Relaxed structures: PrRu4P12

One point defect at a time was put into PrRu4P12: P vacancy; P-on-Ru antisite. The perfect cell has 34 atoms. Its lattice was held, and the atoms relaxed.

PrRu4P12 (Im-3), spin-polarized, relaxed in PBEsol (VASP):
{"group": "Im-3", "cell": {"a": 8.009}, "sites": [["P", "24g", 0, 0.3563, 0.1444], ["Pr", "2a", 0, 0, 0], ["Ru", "8c", 0.25, 0.25, 0.25]]}

PrRu4P12 (Im-3), spin-polarized, relaxed in r2SCAN (VASP) (doubtful):
{"group": "Im-3", "cell": {"a": 8.068}, "sites": [["P", "24g", 0, 0.3581, 0.1432], ["Pr", "2a", 0, 0, 0], ["Ru", "8c", 0.25, 0.25, 0.25]]}

A neutral P-on-Ru antisite in PrRu4P12 (Im-3), 34-atom cell, spin-polarized, relaxed in PBEsol (VASP):
{"group": "R-3", "cell": {"a": 11.327, "c": 13.872}, "sites": [["P", "3a", 0, 0, 0], ["P", "18f", 0.0218, 0.8324, 0.5825], ["P", "18f", 0.025, 0.8294, 0.0881], ["P", "18f", 0.0479, 0.4529, 0.8467], ["P", "18f", 0.049, 0.4529, 0.3459], ["Pr", "6c", 0, 0, 0.2601], ["Ru", "3b", 0, 0, 0.5], ["Ru", "9d", 0, 0.5, 0.5], ["Ru", "9e", 0, 0.5, 0]]}
